Relaxed structures: USbAsO6

Biaxial strain was applied to a sheet of USbAsO6 in its plane. Positive strain is tensile. Only the atoms relaxed in the strained cells.

A sheet of USbAsO6, relaxed in HSE06 (our DFT code):
9
Lattice="6.9882 0.0163 0 -1.1758 3.8633 0 0 0 16.3706" pbc="T T F"
O 0.572 2.285 6.57
As 3.693 3.235 7.111
O 4.357 1.326 7.679
O 5.262 3.712 7.661
U -0.04 2.098 8.197
O 2.786 2.958 8.693
O 1.662 0.506 8.76
Sb 3.392 1.032 9.438
O 6.333 1.927 9.836

A sheet of USbAsO6, relaxed in PBEsol (VASP):
9
Lattice="6.7055 -0.0421 0 -1.1605 3.8128 0 0 0 16.3706" pbc="T T F"
O 0.768 2.317 6.597
As 3.437 3.129 7.047
O 5.081 3.629 7.49
O 4.15 1.263 7.647
U -0.039 2.071 8.195
O 2.638 2.886 8.742
O 1.527 0.465 8.892
Sb 3.328 1.013 9.528
O 5.835 1.776 9.808

A sheet of USbAsO6, relaxed in r2SCAN (our DFT code):
9
Lattice="6.9 -0.0108 0 -1.176 3.8638 0 0 0 16.3706" pbc="T T F"
O 0.631 2.303 6.563
As 3.605 3.208 7.091
O 5.19 3.691 7.609
O 4.29 1.306 7.676
U -0.036 2.1 8.194
O 2.727 2.941 8.71
O 1.625 0.495 8.795
Sb 3.369 1.025 9.471
O 6.187 1.883 9.838

A sheet of USbAsO6, +1% biaxial strain in its plane, relaxed in HSE06 (our DFT code):
9
Lattice="7.0583 0.0166 0 -1.1875 3.9017 0 0 0 16.3706" pbc="T T F"
O 0.496 2.283 6.546
As 3.755 3.274 7.132
O 4.417 1.344 7.688
O 5.305 3.746 7.729
U -0.044 2.118 8.198
O 1.691 0.515 8.7
O 2.807 2.986 8.683
Sb 3.404 1.036 9.413
O -0.592 1.951 9.858

A sheet of USbAsO6, +1% biaxial strain in its plane, relaxed in PBEsol (VASP):
9
Lattice="6.7732 -0.0423 0 -1.172 3.8509 0 0 0 16.3706" pbc="T T F"
O 0.735 2.327 6.589
As 3.491 3.166 7.06
O 5.122 3.663 7.532
O 4.203 1.279 7.647
U -0.042 2.091 8.198
O 2.659 2.913 8.734
O 1.552 0.472 8.863
Sb 3.344 1.018 9.503
O 5.931 1.805 9.819

A sheet of USbAsO6, +1% biaxial strain in its plane, relaxed in r2SCAN (our DFT code):
9
Lattice="6.9674 -0.0114 0 -1.1877 3.9025 0 0 0 16.3706" pbc="T T F"
O 0.572 2.306 6.544
As 3.661 3.246 7.108
O 4.346 1.323 7.681
O 5.23 3.724 7.669
U -0.039 2.12 8.195
O 1.652 0.503 8.745
O 2.745 2.968 8.699
Sb 3.383 1.03 9.447
O 6.306 1.919 9.857

A sheet of USbAsO6, +2% biaxial strain in its plane, relaxed in HSE06 (our DFT code):
9
Lattice="7.1282 0.0168 0 -1.1993 3.9404 0 0 0 16.3706" pbc="T T F"
O 0.393 2.272 6.513
As 3.821 3.316 7.158
O 4.48 1.364 7.703
O 5.346 3.78 7.816
U -0.049 2.138 8.195
O 1.721 0.524 8.619
O 2.826 3.013 8.672
Sb 3.41 1.038 9.386
O -0.499 2.001 9.884

A sheet of USbAsO6, +2% biaxial strain in its plane, relaxed in PBEsol (VASP):
9
Lattice="6.8403 -0.0427 0 -1.1836 3.889 0 0 0 16.3706" pbc="T T F"
O 0.692 2.335 6.575
As 3.545 3.204 7.075
O 4.258 1.296 7.649
O 5.163 3.696 7.581
U -0.045 2.111 8.201
O 2.677 2.939 8.724
O 1.579 0.48 8.828
Sb 3.36 1.023 9.478
O 6.034 1.837 9.835

A sheet of USbAsO6, +2% biaxial strain in its plane, relaxed in r2SCAN (our DFT code):
9
Lattice="7.0364 -0.0115 0 -1.1995 3.9411 0 0 0 16.3706" pbc="T T F"
O 0.478 2.299 6.512
As 3.724 3.287 7.131
O 4.408 1.342 7.693
O 5.268 3.757 7.753
U -0.042 2.14 8.195
O 1.684 0.513 8.67
O 2.76 2.993 8.686
Sb 3.391 1.032 9.42
O -0.575 1.978 9.885

A sheet of USbAsO6, +3% biaxial strain in its plane, relaxed in HSE06 (our DFT code):
9
Lattice="7.198 0.017 0 -1.211 3.979 0 0 0 16.3706" pbc="T T F"
O 0.236 2.246 6.472
As 3.896 3.359 7.198
O 4.547 1.384 7.731
O 5.384 3.813 7.936
U -0.051 2.158 8.188
O 1.755 0.534 8.496
O 2.837 3.037 8.658
Sb 3.399 1.035 9.354
O -0.343 2.069 9.912

A sheet of USbAsO6, +3% biaxial strain in its plane, relaxed in PBEsol (VASP):
9
Lattice="6.9073 -0.0432 0 -1.1952 3.9271 0 0 0 16.3706" pbc="T T F"
O 0.639 2.34 6.558
As 3.602 3.242 7.091
O 5.203 3.729 7.635
O 4.315 1.313 7.652
U -0.049 2.131 8.203
O 2.697 2.966 8.714
O 1.605 0.489 8.785
Sb 3.374 1.027 9.453
O 6.144 1.87 9.853

A sheet of USbAsO6, +3% biaxial strain in its plane, relaxed in r2SCAN (our DFT code):
9
Lattice="7.1054 -0.0116 0 -1.2113 3.9798 0 0 0 16.3706" pbc="T T F"
O 0.3 2.265 6.459
As 3.8 3.331 7.17
O 4.478 1.363 7.721
O 5.298 3.787 7.897
U -0.041 2.162 8.189
O 1.724 0.525 8.531
O 2.76 3.014 8.666
Sb 3.378 1.028 9.386
O -0.394 2.054 9.926
